Relaxed structures: Cd3Zn3SeTe5

In Cd3Zn3SeTe5, every Zn atom was replaced by Mg or Hg. Each began in the structure of Cd3Zn3SeTe5, and the atoms and the lattice relaxed within its symmetry.

Cd3Mg3SeTe5 (Cm), relaxed in PBEsol (VASP):
{"group": "Cm", "cell": {"a": 23.395, "b": 4.523, "c": 7.818, "beta": 109.42}, "sites": [["Cd", "2a", 0.0016, 0, 0.0036], ["Cd", "2a", 0.1678, 0.5, 0.9977], ["Cd", "2a", 0.4984, 0, 0.4977], ["Mg", "2a", 0.1748, 0, 0.5116], ["Mg", "2a", 0.3277, 0.5, 0.5111], ["Mg", "2a", 0.3289, 0, 0.9777], ["Se", "2a", 0.2924, 0, 0.6236], ["Te", "2a", 0.1265, 0.5, 0.6191], ["Te", "2a", 0.1278, 0, 0.1348], ["Te", "2a", 0.2947, 0.5, 0.1294], ["Te", "2a", 0.4544, 0.5, 0.6247], ["Te", "2a", 0.4549, 0, 0.1189]]}
